Relaxed structures: CoSb3

One point defect at a time was put into CoSb3: Co vacancy; Sb vacancy; Co-on-Sb antisite. The perfect cell has 32 atoms. Its lattice was held, and the atoms relaxed.

A neutral Co-on-Sb antisite in CoSb3 (Im-3), 32-atom cell, spin-polarized, relaxed in r2SCAN (VASP):
32
Lattice="9.0514 0 0 0 0 -9.0514 0 9.0514 0" pbc="T T T"
Sb 1.449 3.021 -9.045
Sb 7.62 3.048 -9.017
Sb 1.449 6.03 -9.045
Sb 7.62 6.004 -9.017
Sb 3.022 0 -7.596
Sb 6.029 0 -7.59
Sb 4.524 3.089 -7.523
Sb 4.524 5.962 -7.523
Co 2.253 2.26 -6.777
Co 6.791 2.296 -6.756
Co 2.253 6.791 -6.777
Co 6.791 6.755 -6.756
Co 7.69 4.526 -6.172
Sb 9.03 1.499 -5.987
Sb 1.431 4.526 -5.973
Sb 9.03 7.553 -5.987
Sb 3.075 1.508 -4.517
Sb 5.966 1.518 -4.517
Sb 3.075 7.543 -4.517
Sb 5.966 7.534 -4.517
Sb 7.506 4.526 -3.35
Sb 1.47 4.526 -3.093
Sb -0.001 1.449 -2.995
Sb -0.001 7.602 -2.995
Co 2.264 2.262 -2.252
Co 6.793 2.28 -2.265
Co 2.264 6.789 -2.252
Co 6.793 6.772 -2.265
Sb 4.535 3.085 -1.49
Sb 4.535 5.967 -1.49
Sb 3.032 0 -1.434
Sb 6.043 0 -1.437

A neutral Co-on-Sb antisite in CoSb3 (Im-3), 32-atom cell, spin-polarized, relaxed in PBE (VASP):
32
Lattice="9.1108 0 0 0 0 -9.1108 0 9.1108 0" pbc="T T T"
Sb 1.471 3.042 -9.107
Sb 7.667 3.073 -9.091
Sb 7.667 6.038 -9.091
Sb 1.471 6.069 -9.107
Sb 3.035 0 -7.638
Sb 6.081 0 -7.618
Sb 4.546 3.107 -7.563
Sb 4.546 6.004 -7.563
Co 2.258 2.274 -6.821
Co 6.848 2.359 -6.796
Co 2.258 6.837 -6.821
Co 6.848 6.751 -6.796
Co 7.702 4.555 -6.16
Sb 9.086 1.517 -6.029
Sb 1.342 4.555 -6.028
Sb 9.086 7.594 -6.029
Sb 3.089 1.527 -4.551
Sb 6.013 1.544 -4.553
Sb 3.089 7.584 -4.551
Sb 6.013 7.567 -4.553
Sb 7.567 4.555 -3.394
Sb 1.498 4.555 -3.11
Sb 0.006 1.465 -3.009
Sb 0.006 7.646 -3.009
Co 2.291 2.275 -2.267
Co 6.845 2.293 -2.285
Co 2.291 6.835 -2.267
Co 6.845 6.817 -2.285
Sb 6.104 0 -1.451
Sb 4.574 3.097 -1.504
Sb 4.574 6.014 -1.504
Sb 3.057 0 -1.445
